Relaxed structures: ScRuCo2C

In ScRuCo2C, a fraction x of the Ru atoms was replaced by Fe. Every composition used one cell of 10 atoms with 2 of these sites, and the atoms and the lattice relaxed.

ScRuCo2C (P4/mmm), spin-polarized, relaxed in PBEsol (VASP):
{"group": "P4/mmm", "cell": {"a": 3.793, "c": 4.006}, "sites": [["C", "1d", 0.5, 0.5, 0.5], ["Co", "2e", 0, 0.5, 0.5], ["Ru", "1c", 0.5, 0.5, 0], ["Sc", "1a", 0, 0, 0]]}

Sc2FeRuCo4C2 (I4/mmm), spin-polarized, relaxed in PBEsol (VASP):
{"group": "I4/mmm", "cell": {"a": 5.337, "c": 7.808}, "sites": [["C", "4e", 0, 0, 0.2403], ["Co", "8f", 0.25, 0.25, 0.25], ["Fe", "2a", 0, 0, 0], ["Ru", "2b", 0, 0, 0.5], ["Sc", "4c", 0, 0.5, 0]]}

ScFeCo2C (P4/mmm), spin-polarized, relaxed in r2SCAN (VASP):
{"group": "P4/mmm", "cell": {"a": 3.811, "c": 3.806}, "sites": [["C", "1d", 0.5, 0.5, 0.5], ["Co", "2e", 0, 0.5, 0.5], ["Fe", "1c", 0.5, 0.5, 0], ["Sc", "1a", 0, 0, 0]]}
